Relaxed structures: MnRuCoSi

One point defect at a time was put into MnRuCoSi: Co vacancy; Co-on-Ru antisite. The perfect cell has 32 atoms. Its lattice was held, and the atoms relaxed.

MnRuCoSi (F-43m), spin-polarized, relaxed in r2SCAN (VASP):
{"group": "F-43m", "cell": {"a": 5.762}, "sites": [["Co", "4d", 0.25, 0.25, 0.75], ["Mn", "4a", 0, 0, 0], ["Ru", "4c", 0.25, 0.25, 0.25], ["Si", "4b", 0, 0, 0.5]]}

A neutral Co vacancy in MnRuCoSi (F-43m), 32-atom cell, spin-polarized, relaxed in r2SCAN (VASP) (doubtful):
{"group": "F-43m", "cell": {"a": 11.523}, "sites": [["Co", "4c", 0.25, 0.25, 0.25], ["Co", "24f", 0, 0, 0.2501], ["Mn", "16e", 0.1231, 0.1231, 0.1231], ["Mn", "16e", 0.1302, 0.1302, 0.6302], ["Ru", "4a", 0, 0, 0], ["Ru", "4b", 0, 0, 0.5], ["Ru", "24g", 0.0053, 0.25, 0.25], ["Si", "16e", 0.1224, 0.1224, 0.3776], ["Si", "16e", 0.126, 0.126, 0.874]]}

A neutral Co vacancy in MnRuCoSi (F-43m), 32-atom cell, spin-polarized, relaxed in PBEsol (VASP):
{"group": "F-43m", "cell": {"a": 11.447}, "sites": [["Co", "4c", 0.25, 0.25, 0.25], ["Co", "24f", 0, 0, 0.2506], ["Mn", "16e", 0.1244, 0.1244, 0.1244], ["Mn", "16e", 0.1309, 0.1309, 0.6309], ["Ru", "4a", 0, 0, 0], ["Ru", "4b", 0, 0, 0.5], ["Ru", "24g", 0.004, 0.25, 0.25], ["Si", "16e", 0.1233, 0.1233, 0.3767], ["Si", "16e", 0.1269, 0.1269, 0.8731]]}

A neutral Co-on-Ru antisite in MnRuCoSi (F-43m), 32-atom cell, spin-polarized, relaxed in r2SCAN (VASP):
{"group": "F-43m", "cell": {"a": 11.523}, "sites": [["Co", "4a", 0, 0, 0], ["Co", "4c", 0.25, 0.25, 0.25], ["Co", "4d", 0.25, 0.25, 0.75], ["Co", "24f", 0, 0, 0.2497], ["Mn", "16e", 0.1221, 0.1221, 0.1221], ["Mn", "16e", 0.1252, 0.1252, 0.6252], ["Ru", "4b", 0, 0, 0.5], ["Ru", "24g", 0.0007, 0.25, 0.75], ["Si", "16e", 0.1229, 0.1229, 0.8771], ["Si", "16e", 0.1254, 0.1254, 0.3746]]}

A neutral Co-on-Ru antisite in MnRuCoSi (F-43m), 32-atom cell, spin-polarized, relaxed in PBEsol (VASP):
{"group": "F-43m", "cell": {"a": 11.447}, "sites": [["Co", "4a", 0, 0, 0], ["Co", "4c", 0.25, 0.25, 0.25], ["Co", "4d", 0.25, 0.25, 0.75], ["Co", "24f", 0, 0, 0.2497], ["Mn", "16e", 0.1221, 0.1221, 0.1221], ["Mn", "16e", 0.1252, 0.1252, 0.6252], ["Ru", "4b", 0, 0, 0.5], ["Ru", "24g", 0.0006, 0.25, 0.75], ["Si", "16e", 0.1225, 0.1225, 0.8775], ["Si", "16e", 0.1255, 0.1255, 0.3745]]}
